Relaxed structures: LiMgVO4

In LiMgVO4, one O atom in 16 (4-fold site) was replaced by N or P. All runs used one cell of 28 atoms, in which the atoms and the lattice relaxed.

N substituting for O (4-fold site) in LiMgVO4 (Cmcm), 1 in 16, spin-polarized, relaxed in PBE (VASP):
28
Lattice="5.7217 0.0006 0 -2.8613 -4.3445 -6.2966 -2.8604 4.3439 -6.2966" pbc="T T T"
O -4.35 0.138 -11.019
N -1.455 0.284 -11.019
Mg -2.876 -0.014 -9.411
O -2.879 2.093 -9.258
O -0.018 -2.255 -9.245
Li -2.893 -2.934 -7.854
V -0.018 -1.264 -7.864
O -1.412 -0.183 -7.851
O 1.378 -0.183 -7.867
Li -0.032 1.411 -7.887
V -2.878 3.08 -7.877
O -0.019 -2.251 -6.483
O -2.878 2.089 -6.496
Mg 2.855 -0.003 -6.296
O 2.861 -2.058 -6.116
O -0.022 2.247 -6.106
V 2.904 -3.046 -4.722
Li 0.06 -1.409 -4.722
O -1.398 0.213 -4.722
O 1.407 0.18 -4.722
V 0.015 1.265 -4.722
Li 3.141 2.795 -4.722
O 2.861 -2.058 -3.329
O -0.022 2.247 -3.339
Mg 2.855 -0.003 -3.149
O 1.378 -0.183 -1.578
O 4.31 -0.183 -1.594
Mg 2.846 -0.014 -0.034

P substituting for O (4-fold site) in LiMgVO4 (Cmcm), 1 in 16, spin-polarized, relaxed in PBE (VASP):
28
Lattice="5.891 0.0606 0 -2.991 -4.3957 -6.3592 -2.9 4.335 -6.3592" pbc="T T T"
P -1.306 0.042 -11.129
O -4.244 0.164 -11.129
Mg -3.122 -0.083 -9.353
O -0.078 -2.24 -9.314
O -2.935 2.061 -9.325
Li -0.141 1.431 -7.992
V -2.999 3.082 -7.969
Li -3.132 -2.964 -7.906
V -0.099 -1.253 -7.929
O -1.538 -0.221 -7.885
O 1.3 -0.153 -7.916
O -0.035 -2.274 -6.573
O -2.978 2.095 -6.584
Mg 2.893 0.091 -6.325
O 2.976 -1.953 -6.185
O -0.104 2.223 -6.157
V 3.273 -2.872 -4.769
Li 0.575 -1.662 -4.769
O 1.394 0.171 -4.769
O -1.541 0.334 -4.769
V -0.036 1.234 -4.769
Li 3.583 2.783 -4.769
O 2.976 -1.953 -3.354
O -0.104 2.223 -3.381
Mg 2.893 0.091 -3.214
O 4.353 -0.161 -1.654
O 1.3 -0.153 -1.623
Mg 2.769 -0.022 -0.185
